Computed properties of Cd2HgZnS4 (P3m1)

Cd2HgZnS4 was built from Cd2HgZnS4 (P3m1; itself made from ZnS by substitution) by rearranging the Cd and Hg atoms into a pattern of space group P3m1.

Quantum ESPRESSO relaxed the cell in PBEsol, with GBRV 1.5 ultrasoft PBEsol pseudopotentials, cutoffs of 45 Ry for the orbitals and 360 Ry for the density, and Gaussian smearing of 0.02 eV. That geometry also served for the hybrid HSE06@PBE (GPAW). A copy was also relaxed with the machine-learned potential PET-OMAD-S+D3(BJ).

Computing times, on virtual CPUs of a shared server
Method | k-points | One run
PBEsol (Quantum ESPRESSO) | 7×7×1 | not given
GLLB-SC (GPAW) | 7×7×1 | 2.5 min on 2 CPUs
HSE06@PBE (GPAW) | 4×4×1 | 3.4 min on 6 CPUs
PET-OMAD-S+D3(BJ) | n/a | under 1 s on 1 CPU
One run is the wall time to compute the 16-atom cell from scratch, at fixed geometry with those k-points, plus any analysis of its bands, orbitals and charges, which differs between methods.

Spin-orbit coupling is left out of the properties listed below, though the crystal holds Hg. The formation energy's elemental references include the S8 molecule.

The crystal is trigonal, P3m1 (No. 156), with a = 4.041 Å, c = 26.595 Å. Its sites are S 1c (2/3, 1/3, 0.4649), 1c (2/3, 1/3, 0.9668), 1b (1/3, 2/3, 0.2251), 1b (1/3, 2/3, 0.7254), 1a (0, 0, 0.3363), 1a (0, 0, 0.8362), 1a (0, 0, 0.0955), 1a (0, 0, 0.5959); Zn 1a (0, 0, 0.2492), 1a (0, 0, 0.7493); Cd 1c (2/3, 1/3, 0.3704), 1a (0, 0, 0.0010), 1b (1/3, 2/3, 0.1303), 1b (1/3, 2/3, 0.6304); Hg 1c (2/3, 1/3, 0.8720), 1a (0, 0, 0.5012).

Method | Band gap (eV) | Formation energy (eV/atom) | Volume per atom (Å³) | Bulk modulus (GPa)
PBEsol | 0.48 | −0.538 | 23.50 | n/a
HSE06@PBE | 1.55 | n/a | n/a | n/a
PET-OMAD-S+D3(BJ) | n/a | −0.584 | 22.76 | 67

In PBEsol the gap is direct in this ordered cell; the valence edge is mainly S p.

At 0 K, PET-OMAD-S+D3(BJ) finds no imaginary vibration in a supercell of 64 atoms.